Relaxed structures: HfRu

Films of HfRu with (110) faces were cut to different thicknesses. Each has the bulk's composition, and bare surfaces. The in-plane lattice was held at the bulk's, and all atoms relaxed.

The (110) surface of HfRu (Pm-3m), 4.5 Å film, relaxed in r2SCAN (VASP):
4
Lattice="3.2249 0 0 0 4.5607 0 0 0 15.2647" pbc="T T F"
Hf 1.612 0 6.525
Ru 0 2.28 6.656
Ru 0 0 8.609
Hf 1.612 2.28 8.74

The (110) surface of HfRu (Pm-3m), 9.1 Å film, relaxed in r2SCAN (VASP):
8
Lattice="3.2249 0 0 0 4.5607 0 0 0 19.7942" pbc="T T F"
Hf 1.612 0 6.484
Ru 0 2.28 6.633
Hf 1.612 2.28 8.739
Ru 0 0 8.752
Ru 0 2.28 11.042
Hf 1.612 0 11.055
Ru 0 0 13.161
Hf 1.612 2.28 13.31

The (110) surface of HfRu (Pm-3m), 13.6 Å film, relaxed in r2SCAN (VASP):
12
Lattice="3.2249 0 0 0 4.5607 0 0 0 24.3237" pbc="T T F"
Hf 1.612 0 6.449
Ru 0 2.28 6.635
Hf 1.612 2.28 8.718
Ru 0 0 8.758
Hf 1.612 0 11.019
Ru 0 2.28 11.042
Ru 0 0 13.282
Hf 1.612 2.28 13.304
Hf 1.612 0 15.605
Ru 0 2.28 15.566
Ru 0 0 17.688
Hf 1.612 2.28 17.875

The (110) surface of HfRu (Pm-3m), 18.1 Å film, relaxed in r2SCAN (VASP):
16
Lattice="3.2249 0 0 0 4.5607 0 0 0 28.8531" pbc="T T F"
Hf 1.612 0 6.426
Ru 0 2.28 6.615
Ru 0 0 8.736
Hf 1.612 2.28 8.695
Hf 1.612 0 10.993
Ru 0 2.28 11.026
Ru 0 0 13.289
Hf 1.612 2.28 13.28
Hf 1.612 0 15.573
Ru 0 2.28 15.564
Ru 0 0 17.827
Hf 1.612 2.28 17.86
Ru 0 2.28 20.117
Hf 1.612 0 20.159
Ru 0 0 22.239
Hf 1.612 2.28 22.427

The (110) surface of HfRu (Pm-3m), 18.1 Å film, relaxed in PBEsol (VASP):
16
Lattice="3.2028 0 0 0 4.5295 0 0 0 28.8531" pbc="T T F"
Hf 1.601 0 6.474
Ru 0 2.265 6.665
Hf 1.601 2.265 8.735
Ru 0 0 8.769
Hf 1.601 0 11.016
Ru 0 2.265 11.047
Ru 0 0 13.295
Hf 1.601 2.265 13.288
Hf 1.601 0 15.565
Ru 0 2.265 15.558
Ru 0 0 17.806
Hf 1.601 2.265 17.837
Hf 1.601 0 20.118
Ru 0 2.265 20.085
Ru 0 0 22.188
Hf 1.601 2.265 22.38
